Relaxed structures: V5W11

One point defect at a time was put into V5W11: V vacancy (site 1 of 3); W vacancy (site 4 of 4). The perfect cell has 32 atoms. Its lattice was held, and the atoms relaxed.

V5W11 (P4/mmm), relaxed in r2SCAN+SOC:
{"group": "P4/mmm", "cell": {"a": 6.217, "c": 6.221}, "sites": [["V", "1a", 0, 0, 0], ["V", "2e", 0, 0.5, 0.5], ["V", "2f", 0, 0.5, 0], ["W", "1b", 0, 0, 0.5], ["W", "1c", 0.5, 0.5, 0], ["W", "1d", 0.5, 0.5, 0.5], ["W", "8r", 0.2485, 0.2485, 0.2484]]}

A neutral V vacancy (site 1 of 3) in V5W11 (P4/mmm), 32-atom cell, relaxed in r2SCAN:
{"group": "I4/mmm", "cell": {"a": 8.789, "c": 12.445}, "sites": [["V", "2b", 0, 0, 0.5], ["V", "8f", 0.25, 0.25, 0.25], ["V", "8h", 0.2488, 0.2488, 0.5], ["W", "4c", 0, 0.5, 0], ["W", "4d", 0, 0.5, 0.25], ["W", "4e", 0, 0, 0.2499], ["W", "16n", 0, 0.2452, 0.1222], ["W", "16n", 0, 0.2493, 0.3754]]}

A neutral V vacancy (site 1 of 3) in V5W11 (P4/mmm), 32-atom cell, relaxed in PBEsol:
{"group": "I4/mmm", "cell": {"a": 8.744, "c": 12.382}, "sites": [["V", "2b", 0, 0, 0.5], ["V", "8f", 0.25, 0.25, 0.25], ["V", "8h", 0.2489, 0.2489, 0.5], ["W", "4c", 0, 0.5, 0], ["W", "4d", 0, 0.5, 0.25], ["W", "4e", 0, 0, 0.2498], ["W", "16n", 0, 0.2452, 0.1222], ["W", "16n", 0, 0.249, 0.3755]]}

A neutral V vacancy (site 1 of 3) in V5W11 (P4/mmm), 32-atom cell, relaxed in r2SCAN+SOC:
{"group": "I4/mmm", "cell": {"a": 8.792, "c": 12.442}, "sites": [["V", "2b", 0, 0, 0.5], ["V", "8f", 0.25, 0.25, 0.25], ["V", "8h", 0.2489, 0.2489, 0.5], ["W", "4c", 0, 0.5, 0], ["W", "4d", 0, 0.5, 0.25], ["W", "4e", 0, 0, 0.25], ["W", "16n", 0, 0.245, 0.1221], ["W", "16n", 0, 0.2492, 0.3754]]}

A neutral W vacancy (site 4 of 4) in V5W11 (P4/mmm), 32-atom cell, relaxed in r2SCAN:
31
Lattice="-6.2147 6.2147 0 -6.2147 -6.2147 0 0 -6.2147 6.2227" pbc="T T T"
V -6.189 -6.189 0.028
V -6.193 -3.128 0.02
W -3.143 -3.143 0.035
V -9.343 0.022 0.02
W -7.768 -4.669 1.548
W -10.884 -1.553 1.548
W -7.757 -1.542 1.544
W -4.666 -1.538 1.548
W -1.543 -1.543 1.545
W -7.753 1.548 1.548
W -4.669 1.546 1.548
V -6.22 -9.315 3.115
V -9.315 -6.22 3.115
W -6.181 -6.181 3.077
V -3.133 -6.192 3.088
W -9.317 -3.102 3.12
V -6.192 -3.133 3.088
W -3.134 -3.134 3.083
W -6.221 -0.007 3.119
W -7.759 -7.759 4.662
W -4.672 -7.756 4.679
W -10.882 -4.668 4.668
W -7.756 -4.672 4.679
W -4.668 -4.668 4.683
W -1.543 -4.67 4.679
W -7.766 -1.552 4.685
W -4.67 -1.543 4.679
W -9.317 -9.317 6.217
V -6.221 -6.221 6.214
V -3.1 -6.225 6.216
V -6.225 -3.1 6.216

A neutral W vacancy (site 4 of 4) in V5W11 (P4/mmm), 32-atom cell, relaxed in PBEsol:
31
Lattice="-6.1832 6.1832 0 -6.1832 -6.1832 0 0 -6.1832 6.191" pbc="T T T"
V -6.16 -6.16 0.024
V -6.165 -3.108 0.017
W -3.128 -3.128 0.035
V -9.291 0.018 0.017
W -7.726 -4.646 1.539
W -10.829 -1.543 1.539
W -7.717 -1.534 1.535
W -4.644 -1.531 1.539
W -1.535 -1.535 1.537
W -7.714 1.539 1.539
W -4.646 1.537 1.539
V -6.188 -9.267 3.098
V -9.267 -6.188 3.098
V -3.113 -6.164 3.076
W -6.148 -6.148 3.061
W -9.271 -3.088 3.103
V -6.164 -3.113 3.076
W -3.119 -3.119 3.068
W -6.188 -0.005 3.102
W -7.719 -7.719 4.64
W -10.828 -4.645 4.647
W -4.65 -7.716 4.656
W -7.716 -4.65 4.656
W -4.645 -4.645 4.66
W -1.535 -4.647 4.655
W -7.726 -1.542 4.661
W -4.647 -1.535 4.655
W -9.271 -9.271 6.186
V -6.188 -6.188 6.183
V -3.086 -6.192 6.187
V -6.192 -3.086 6.187

A neutral W vacancy (site 4 of 4) in V5W11 (P4/mmm), 32-atom cell, relaxed in r2SCAN+SOC:
31
Lattice="-6.217 6.217 0 -6.217 -6.217 0 0 -6.217 6.221" pbc="T T T"
V -6.189 -6.189 0.03
V -6.194 -3.131 0.022
W -3.145 -3.145 0.036
V -9.348 0.023 0.022
W -7.773 -4.671 1.547
W -10.888 -1.556 1.547
W -7.76 -1.543 1.544
W -4.669 -1.536 1.547
W -1.544 -1.544 1.545
W -7.753 1.549 1.547
W -4.671 1.546 1.548
V -6.223 -9.318 3.114
V -9.318 -6.223 3.114
W -6.182 -6.182 3.075
V -3.136 -6.193 3.086
W -9.32 -3.103 3.119
V -6.193 -3.136 3.086
W -3.136 -3.136 3.081
W -6.224 -0.007 3.118
W -7.762 -7.762 4.66
W -4.674 -7.759 4.678
W -10.887 -4.67 4.665
W -7.759 -4.674 4.678
W -4.67 -4.67 4.684
W -1.544 -4.672 4.678
W -7.769 -1.552 4.684
W -4.672 -1.544 4.678
W -9.32 -9.32 6.215
V -6.223 -6.223 6.213
V -3.101 -6.227 6.215
V -6.227 -3.101 6.215
